Relaxed structures: Mg4Se3Te

Films of Mg4Se3Te with (010) faces were cut to different thicknesses. Each has the bulk's composition, and bare surfaces. Indices refer to the conventional cell of the ordered crystal (Cm). On the cubic axes of the simpler crystal in which Se and Te aren't told apart, (010) is of the type {110}. The in-plane lattice was held at the bulk's, and all atoms relaxed.

The (010) surface of Mg4Se3Te (Cm), 4.3 Å film, relaxed in PBEsol (VASP):
16
Lattice="7.417 0 0 -2.5083 13.9856 0 0 0 15.1449" pbc="T T F"
Te 3.934 8.041 5.973
Se 6.403 4.454 6.432
Se 1.404 11.598 6.381
Se 1.486 1.04 6.513
Mg 6.005 6.793 7.226
Mg 3.421 10.398 7.247
Mg 0.966 3.304 7.46
Mg 0.952 13.81 7.464
Mg 2.206 6.817 7.681
Mg -0.289 10.297 7.685
Mg 4.675 3.405 7.898
Mg 4.751 13.786 7.919
Se 0.232 8.033 8.632
Se 5.148 11.447 8.713
Se 2.658 4.605 8.764
Te 5.189 1.048 9.172

The (010) surface of Mg4Se3Te (Cm), 6.4 Å film, relaxed in PBEsol (VASP):
24
Lattice="7.417 0 0 -2.5083 13.9856 0 0 0 17.2893" pbc="T T F"
Te 3.693 7.856 6.197
Se 1.209 0.889 6.397
Se 6.289 4.417 6.434
Se 1.153 11.34 6.424
Mg 0.908 13.793 6.812
Mg 1.082 3.341 6.919
Mg 6.133 6.869 6.868
Mg 3.455 10.471 6.894
Mg 0.261 0.078 8.645
Te 5.065 0.995 8.645
Mg 5.142 3.777 8.645
Se 2.613 4.45 8.645
Mg 2.59 7.057 8.645
Se 0.155 7.982 8.645
Mg 0.091 10.586 8.645
Se 5.038 11.458 8.645
Mg 1.082 3.341 10.371
Mg 6.133 6.869 10.421
Mg 3.455 10.471 10.396
Mg 0.908 13.793 10.477
Se 1.209 0.889 10.892
Se 6.289 4.417 10.856
Se 1.153 11.34 10.865
Te 3.693 7.856 11.092

The (010) surface of Mg4Se3Te (Cm), 8.6 Å film, relaxed in PBEsol (VASP):
32
Lattice="7.417 0 0 -2.5083 13.9856 0 0 0 19.4338" pbc="T T F"
Te 3.682 7.88 6.053
Se 1.241 0.879 6.378
Se 6.258 4.423 6.438
Se 1.201 11.35 6.422
Mg 6.003 6.846 7.011
Mg 0.905 13.772 6.959
Mg 0.978 3.273 7.08
Mg 3.433 10.401 7.059
Mg 2.455 6.987 8.359
Mg 0.233 0.027 8.538
Mg 5.033 3.724 8.538
Mg 0.073 10.55 8.544
Se 2.538 4.426 8.723
Se 0.091 7.956 8.721
Se 5.054 11.44 8.724
Te 5.054 0.959 8.799
Te 3.8 7.952 10.635
Se 1.346 0.963 10.713
Se 6.308 4.447 10.71
Se 1.283 11.418 10.711
Mg 1.328 3.557 10.89
Mg -1.021 7.019 10.896
Mg 3.778 10.717 10.896
Mg 1.201 13.98 11.075
Mg 4.687 3.408 12.375
Mg -0.276 10.266 12.354
Mg 4.749 13.839 12.422
Mg 2.159 6.779 12.475
Se 2.455 4.358 13.012
Se 5.003 11.415 12.996
Se -0.013 7.872 13.056
Te 4.936 0.888 13.381

The (010) surface of Mg4Se3Te (Cm), 10.7 Å film, relaxed in PBEsol (VASP):
40
Lattice="7.417 0 0 -2.5083 13.9856 0 0 0 21.5782" pbc="T T F"
Te 3.661 7.854 6.104
Se 1.162 0.853 6.388
Se 1.131 11.29 6.444
Se 6.24 4.403 6.473
Mg 0.839 13.733 6.834
Mg 0.979 3.264 7.042
Mg 6.021 6.837 6.966
Mg 3.399 10.4 7.017
Mg 2.488 6.991 8.459
Mg 0.198 0.027 8.594
Te 5.019 0.957 8.597
Mg 5.05 3.727 8.615
Mg 0.043 10.534 8.617
Se 2.55 4.416 8.677
Se 0.105 7.949 8.669
Se 5.023 11.434 8.683
Se 1.27 0.939 10.789
Mg 1.346 3.549 10.789
Se 6.313 4.437 10.789
Mg -1.004 7.015 10.789
Te 3.769 7.903 10.789
Mg 3.736 10.696 10.789
Se 1.224 11.379 10.789
Mg 1.149 13.963 10.789
Se 2.55 4.416 12.901
Se 0.105 7.949 12.909
Se 5.023 11.434 12.896
Mg 0.198 0.027 12.984
Te 5.019 0.957 12.981
Mg 5.05 3.727 12.963
Mg 0.043 10.534 12.961
Mg 2.488 6.991 13.119
Mg 0.979 3.264 14.536
Mg 6.021 6.837 14.612
Mg 3.399 10.4 14.561
Mg 0.839 13.733 14.744
Se 6.24 4.403 15.105
Se 1.131 11.29 15.135
Se 1.162 0.853 15.19
Te 3.661 7.854 15.474
